Computed properties of TaMoRhPt (Pmmm)

TaMoRhPt was modelled from TaMoRuPt (Pmmm) by replacing Ru by Rh.

How was it computed?
VASP relaxed the cell in PBEsol, with PBE PAW potentials (Mo_sv, Rh_pv, Ta_pv, Pt), a 500 eV cutoff, Gaussian smearing of 0.1 eV. A copy was also relaxed with the machine-learned potential PET-OMAD-S.

Computing times, on virtual CPUs of a shared Intel Xeon server
Method | k-points | One run
PBEsol (VASP) | 11×10×10 | 2.1 min on 1 CPU
r2SCAN (VASP) | 11×10×10 | 3.8 min on 4 CPUs
HSE06 (VASP) | 10×8×8 | 20 min on 16 CPUs
HSE12 (VASP) | 10×8×8 | 22 min on 16 CPUs
PET-OMAD-S | n/a | under 1 s on 1 CPU
One run is the wall time to compute the 4-atom cell from scratch, at fixed geometry with those k-points, plus any analysis of its bands, orbitals and charges, which differs between methods. HSE06 (VASP) takes its exact exchange from every second k-point along each axis. HSE12 (VASP) takes its exact exchange from every second k-point along each axis.

The thermal expansion is from quasi-harmonic theory to first order, for the perfect crystal. Against 85 measured crystals, PBEsol's mean coefficient was typically 8% off in insulators and 12% in metals, mostly too low, and one time in ten a quarter off or more. The phonons were computed in supercells, with k-meshes of their own and a smearing of 0.3 eV. The learned potential's expansion is only a rough guide: typically 10% off PBEsol's, and at times a third or more. A metal's electrons add a small part, which the learned potential leaves out. The heat capacity is that of harmonic phonons and any free electrons at the static lattice, with the work of expansion. Against 97 measured crystals, PBEsol's heat capacity was typically 1.5% off, and one time in ten 5% or more.

Where are the atoms?
The crystal is orthorhombic (Pmmm). Its primitive cell in fractional coordinates:
a, b, c = 3.979, 3.897, 3.886 Å; α, β, γ = 90°, 90°, 90°
Mo 0 0.5 0.5
Rh 0.5 0 0.5
Ta 0 0 0
Pt 0.5 0.5 0

What is known of its stability?
At 0 K, PBEsol finds no imaginary vibration at the zone centre.

What does the calculation predict?
Formation energy (eV/atom): PBEsol gives −0.487, PET-OMAD-S gives −0.477
Volume per atom (Å³): PBEsol gives 15.06, PET-OMAD-S gives 15.03
Mean linear thermal expansion coefficient at 300 K (10⁻⁶/K): PBEsol gives 6.82, PET-OMAD-S gives 6.41
Heat capacity at constant pressure at 300 K (J/(K·mol of atoms)): PBEsol gives 24.4, PET-OMAD-S gives 24.0

It has no band gap in PBEsol. It has none in HSE06 or HSE12 either.